Relaxed structures: Mg2Cd2HgTe5

Films of Mg2Cd2HgTe5 with (100) faces were cut to different thicknesses. Each has the bulk's composition, and bare surfaces. Indices refer to the conventional cell of the ordered crystal (Imm2). The in-plane lattice was held at the bulk's, and all atoms relaxed.

Mg2Cd2HgTe5 (Imm2), relaxed in HSE06:
{"group": "Imm2", "cell": {"a": 4.627, "b": 23.088, "c": 6.495}, "sites": [["Cd", "4d", 0, 0.1997, 0.9999], ["Hg", "2a", 0, 0, 0.9998], ["Mg", "4d", 0, 0.4005, 0.0008], ["Te", "2b", 0, 0.5, 0.7547], ["Te", "4d", 0, 0.1, 0.7435], ["Te", "4d", 0, 0.3013, 0.7536]]}

Mg2Cd2HgTe5 (Imm2), relaxed in PBEsol:
{"group": "Imm2", "cell": {"a": 4.596, "b": 22.917, "c": 6.437}, "sites": [["Cd", "4d", 0, 0.1999, 0.9997], ["Hg", "2a", 0, 0, 0.0004], ["Mg", "4d", 0, 0.4, 0.001], ["Te", "2b", 0, 0.5, 0.7544], ["Te", "4d", 0, 0.1002, 0.7455], ["Te", "4d", 0, 0.3007, 0.7514]]}

The (100) surface of Mg2Cd2HgTe5 (Imm2), 4.6 Å film, relaxed in HSE06:
20
Lattice="6.4951 0 0 0 23.0884 0 0 0 15.2977" pbc="T T F"
Te 4.592 0 6.235
Te 4.606 4.599 6.249
Te 4.606 18.49 6.249
Te 4.656 9.245 6.273
Te 4.656 13.844 6.273
Mg 3.509 2.299 7.286
Cd 3.491 6.93 7.303
Hg 3.475 11.544 7.325
Cd 3.491 16.158 7.303
Mg 3.509 20.79 7.286
Hg 0.228 0 7.973
Cd 0.244 4.614 7.995
Mg 0.262 9.245 8.012
Mg 0.262 13.843 8.012
Cd 0.244 18.474 7.995
Te 1.409 2.299 9.025
Te 1.359 6.946 9.048
Te 1.359 16.143 9.048
Te 1.409 20.789 9.025
Te 1.345 11.544 9.063

The (100) surface of Mg2Cd2HgTe5 (Imm2), 4.6 Å film, relaxed in PBEsol:
20
Lattice="6.437 0 0 0 22.917 0 0 0 15.2977" pbc="T T F"
Te 4.551 0 6.211
Te 4.573 4.579 6.238
Te 4.573 18.338 6.238
Te 4.593 9.172 6.26
Te 4.593 13.745 6.26
Mg 3.489 2.287 7.31
Cd 3.464 6.877 7.319
Hg 3.441 11.459 7.341
Cd 3.464 16.04 7.319
Mg 3.489 20.63 7.31
Hg 0.223 0 7.957
Cd 0.245 4.582 7.979
Mg 0.27 9.171 7.988
Mg 0.27 13.746 7.988
Cd 0.245 18.335 7.979
Te 1.375 2.286 9.038
Te 1.375 20.631 9.038
Te 1.355 6.879 9.06
Te 1.333 11.459 9.086
Te 1.355 16.038 9.06

The (100) surface of Mg2Cd2HgTe5 (Imm2), 4.6 Å film, relaxed in r2SCAN:
20
Lattice="6.4913 0 0 0 23.0954 0 0 0 15.2977" pbc="T T F"
Te 4.577 0 6.226
Te 4.601 4.601 6.243
Te 4.601 18.494 6.243
Te 4.651 9.242 6.268
Te 4.651 13.853 6.268
Mg 3.513 2.301 7.293
Cd 3.495 6.929 7.315
Hg 3.474 11.548 7.335
Cd 3.495 16.167 7.315
Mg 3.513 20.794 7.293
Hg 0.228 0 7.962
Cd 0.25 4.619 7.983
Mg 0.267 9.247 8.005
Mg 0.267 13.849 8.005
Cd 0.25 18.476 7.983
Te 1.405 2.306 9.03
Te 1.405 20.79 9.03
Te 1.356 6.947 9.055
Te 1.332 11.548 9.072
Te 1.356 16.149 9.055

The (100) surface of Mg2Cd2HgTe5 (Imm2), 6.9 Å film, relaxed in HSE06:
30
Lattice="6.4951 0 0 0 23.0884 0 0 0 17.5954" pbc="T T F"
Te 4.809 0 6.269
Te 4.846 4.564 6.306
Te 4.911 9.213 6.346
Te 4.911 13.875 6.346
Te 4.846 18.524 6.306
Mg 3.451 2.297 6.922
Mg 3.451 20.791 6.922
Cd 3.515 6.904 6.969
Hg 3.584 11.544 7.007
Cd 3.515 16.184 6.969
Hg 6.02 0 8.798
Te 1.438 2.25 8.798
Cd 6.216 4.552 8.798
Te 1.394 6.906 8.798
Mg 6.288 9.229 8.798
Te 1.409 11.544 8.798
Mg 6.288 13.86 8.798
Te 1.394 16.182 8.798
Cd 6.216 18.537 8.798
Te 1.438 20.838 8.798
Cd 3.515 6.904 10.626
Hg 3.584 11.544 10.589
Cd 3.515 16.184 10.626
Mg 3.451 2.297 10.673
Mg 3.451 20.791 10.673
Te 4.911 9.213 11.249
Te 4.911 13.875 11.249
Te 4.809 0 11.326
Te 4.846 4.564 11.289
Te 4.846 18.524 11.289

The (100) surface of Mg2Cd2HgTe5 (Imm2), 6.9 Å film, relaxed in PBEsol:
30
Lattice="6.437 0 0 0 22.917 0 0 0 17.5954" pbc="T T F"
Te 4.784 0 6.254
Te 4.827 4.543 6.312
Te 4.867 9.138 6.342
Te 4.867 13.779 6.342
Te 4.827 18.374 6.312
Mg 3.425 2.286 6.952
Cd 3.504 6.85 7.029
Cd 3.504 16.067 7.029
Mg 3.425 20.631 6.952
Hg 3.572 11.459 7.055
Hg 5.903 0 8.798
Te 1.387 2.217 8.798
Cd 6.141 4.505 8.798
Te 1.367 6.831 8.798
Mg 6.211 9.151 8.798
Te 1.383 11.459 8.798
Mg 6.211 13.766 8.798
Te 1.367 16.086 8.798
Cd 6.141 18.412 8.798
Te 1.387 20.7 8.798
Hg 3.572 11.459 10.54
Mg 3.425 2.286 10.643
Cd 3.504 6.85 10.566
Cd 3.504 16.067 10.566
Mg 3.425 20.631 10.643
Te 4.784 0 11.342
Te 4.827 4.543 11.284
Te 4.867 9.138 11.253
Te 4.867 13.779 11.253
Te 4.827 18.374 11.284

The (100) surface of Mg2Cd2HgTe5 (Imm2), 6.9 Å film, relaxed in r2SCAN:
30
Lattice="6.4913 0 0 0 23.0954 0 0 0 17.5954" pbc="T T F"
Te 4.804 0 6.245
Te 4.849 4.562 6.299
Te 4.91 9.208 6.346
Te 4.91 13.887 6.346
Te 4.849 18.534 6.299
Mg 3.448 2.298 6.92
Mg 3.448 20.797 6.92
Cd 3.528 6.899 6.997
Hg 3.597 11.548 7.034
Cd 3.528 16.197 6.997
Hg 5.961 0 8.798
Te 1.437 2.24 8.798
Cd 6.203 4.538 8.798
Te 1.384 6.894 8.798
Mg 6.286 9.223 8.798
Te 1.388 11.548 8.798
Mg 6.286 13.873 8.798
Te 1.384 16.201 8.798
Cd 6.203 18.558 8.798
Te 1.437 20.855 8.798
Cd 3.528 6.899 10.598
Hg 3.597 11.548 10.561
Cd 3.528 16.197 10.598
Mg 3.448 2.298 10.675
Mg 3.448 20.797 10.675
Te 4.91 9.208 11.249
Te 4.91 13.887 11.249
Te 4.849 4.562 11.297
Te 4.849 18.534 11.297
Te 4.804 0 11.35

The (100) surface of Mg2Cd2HgTe5 (Imm2), 9.2 Å film, relaxed in HSE06:
40
Lattice="6.4951 0 0 0 23.0884 0 0 0 19.8931" pbc="T T F"
Te 4.865 9.226 6.239
Te 4.865 13.862 6.239
Te 4.812 0 6.269
Te 4.832 4.577 6.262
Te 4.832 18.512 6.262
Mg 3.579 2.3 7.123
Cd 3.568 6.917 7.072
Hg 3.591 11.544 7.072
Cd 3.568 16.171 7.072
Mg 3.579 20.789 7.123
Hg 6.328 0 8.603
Cd 6.344 4.606 8.621
Mg 6.343 9.251 8.581
Mg 6.343 13.837 8.581
Cd 6.344 18.483 8.621
Te 1.519 2.302 8.942
Te 1.452 6.956 8.88
Te 1.451 11.544 8.857
Te 1.452 16.133 8.88
Te 1.519 20.786 8.942
Te 4.698 0 11.036
Te 4.7 4.588 11.013
Te 4.767 9.242 10.951
Te 4.767 13.847 10.951
Te 4.7 18.5 11.013
Mg 3.096 2.293 11.313
Cd 3.097 6.939 11.272
Hg 3.081 11.544 11.29
Cd 3.097 16.15 11.272
Mg 3.096 20.795 11.313
Hg 0.343 0 12.821
Cd 0.32 4.627 12.821
Mg 0.331 9.245 12.77
Mg 0.331 13.844 12.77
Cd 0.32 18.461 12.821
Te 1.585 6.968 13.631
Te 1.564 11.544 13.624
Te 1.585 16.121 13.631
Te 1.617 2.318 13.654
Te 1.617 20.77 13.654

The (100) surface of Mg2Cd2HgTe5 (Imm2), 9.2 Å film, relaxed in PBEsol:
40
Lattice="6.437 0 0 0 22.917 0 0 0 19.8931" pbc="T T F"
Te 4.793 9.15 6.224
Te 4.793 13.767 6.224
Te 4.788 0 6.267
Te 4.81 4.558 6.279
Te 4.81 18.359 6.279
Cd 3.552 6.861 7.137
Hg 3.562 11.459 7.114
Cd 3.552 16.056 7.137
Mg 3.59 2.285 7.208
Mg 3.59 20.633 7.208
Hg 6.265 0 8.608
Cd 6.285 4.576 8.631
Mg 6.264 9.179 8.558
Mg 6.264 13.738 8.558
Cd 6.285 18.341 8.631
Te 1.434 6.899 8.906
Te 1.426 11.459 8.881
Te 1.434 16.018 8.906
Te 1.484 2.289 8.974
Te 1.484 20.628 8.974
Te 4.703 9.169 10.919
Te 4.703 13.748 10.919
Te 4.644 0 11.012
Te 4.652 4.56 10.987
Te 4.652 18.357 10.987
Mg 3.046 2.279 11.335
Cd 3.066 6.883 11.262
Hg 3.047 11.459 11.285
Cd 3.066 16.034 11.262
Mg 3.046 20.638 11.335
Mg 0.371 9.174 12.685
Mg 0.371 13.743 12.685
Hg 0.343 0 12.779
Cd 0.334 4.597 12.756
Cd 0.334 18.32 12.756
Te 1.591 6.901 13.614
Te 1.57 11.459 13.626
Te 1.591 16.016 13.614
Te 1.574 2.308 13.669
Te 1.574 20.609 13.669

The (100) surface of Mg2Cd2HgTe5 (Imm2), 9.2 Å film, relaxed in r2SCAN:
40
Lattice="6.4913 0 0 0 23.0954 0 0 0 19.8931" pbc="T T F"
Te 4.864 9.219 6.231
Te 4.864 13.877 6.231
Te 4.804 0 6.255
Te 4.834 4.575 6.256
Te 4.834 18.52 6.256
Mg 3.581 2.3 7.13
Cd 3.583 6.913 7.097
Hg 3.609 11.548 7.085
Cd 3.583 16.183 7.097
Mg 3.581 20.796 7.13
Hg 6.302 0 8.609
Cd 6.334 4.603 8.623
Mg 6.336 9.249 8.576
Mg 6.336 13.847 8.576
Cd 6.334 18.492 8.623
Te 1.437 11.548 8.846
Te 1.516 2.304 8.947
Te 1.446 6.953 8.881
Te 1.446 16.142 8.881
Te 1.516 20.792 8.947
Te 4.762 9.244 10.946
Te 4.762 13.852 10.946
Te 4.683 0 11.047
Te 4.692 4.594 11.012
Te 4.692 18.501 11.012
Mg 3.091 2.299 11.317
Cd 3.088 6.945 11.27
Hg 3.057 11.548 11.284
Cd 3.088 16.151 11.27
Mg 3.091 20.796 11.317
Hg 0.364 0 12.808
Cd 0.337 4.635 12.796
Mg 0.335 9.248 12.763
Mg 0.335 13.847 12.763
Cd 0.337 18.46 12.796
Te 1.588 6.972 13.637
Te 1.558 11.548 13.638
Te 1.588 16.123 13.637
Te 1.619 2.329 13.662
Te 1.619 20.766 13.662
